EuTi4O9 (Pmmn)

The starting structure is that of BaTi4O9 (Pmmn), with Ba replaced by Eu.

VASP relaxed the atoms and the lattice in PBE+U, with PBE PAW potentials (O, Ti_pv, Eu), a 520 eV cutoff, Gaussian smearing of 0.05 eV, U = 6 eV on Eu f and 6×2×4 k-points along the computed cell's own vectors. The spins are collinear and spin–orbit coupling is left out, so no moment has an orbital part. An atom's moment is the part within a sphere round it, so the atoms' moments needn't add up to the cell's. In a test, a search of spin orders like the one below ended with antiparallel spins for three in four known antiferromagnets, and with parallel ones for seven in eight ferromagnets.

Computing times, on virtual CPUs of a shared server
Method | k-points | Work | Runs | Total CPU time
PBE+U (VASP) | 6×2×4 | 1 cell of 28 atoms, relaxed | 4 | 19 h
A total includes any relaxation, mostly from another method's geometry, and further runs for band edges, spin states, other properties or references, whose cells and meshes can differ.

The atoms moved far, or the cell changed much in shape, as it relaxed. So its bonds may not be those of the starting structure. The PBE+U formation energy is against the pure elements, each relaxed by the same method. It includes the fitted corrections of Wang et al. (2021) that the Materials Project uses: −0.687 eV for each O. In a test on known compounds, such values lay typically 0.05 eV per atom from measured enthalpies, and over 0.18 in one case of ten. It doesn't show whether the crystal is stable against other compounds.

The crystal is orthorhombic, Pmmn (No. 59, origin choice 1), with a = 3.839 Å, b = 14.721 Å, c = 6.618 Å. These and the sites are of the conventional cell, and the computed one has 28 atoms.

Element | Site | Position | Spin moment in PBE+U (μB)
O | 2a | 0, 0, 0.2945 | −0.01
O | 4e | 0, 0.1628, 0.5577 | 0.00
O | 4e | 0, 0.1035, 0.9533 | −0.02
O | 4e | 0, 0.2586, 0.1552 | 0.00
O | 4e | 0, 0.3541, 0.7529 | −0.01
Ti | 4e | 0, 0.1294, 0.2914 | 0.04
Ti | 4e | 0, 0.2082, 0.8137 | 0.02
Eu | 2b | 1/2, 0, 0.0035 | 6.65

Net spin moment of the 28-atom cell: PBE+U gives 13.99 μB
Formation energy: PBE+U gives −3.500 eV/atom
Volume: PBE+U gives 13.36 Å³ per atom

In PBE+U the state given has parallel spins, and a gap at the computed k-points. Its spins started with sizes of 0.6 μB on Ti and 7 μB on Eu. The crystal was first relaxed from a start with parallel spins, and one other pattern of signs was then tried at that geometry. The first state is the one given. The other had antiparallel spins that cancel, and lay within 1 meV per atom of Eu of it, above or below. So small a difference leaves the true order open. The relaxation kept the symmetry of the atoms and their starting spins. Any distortions of under 0.02 Å were then averaged out.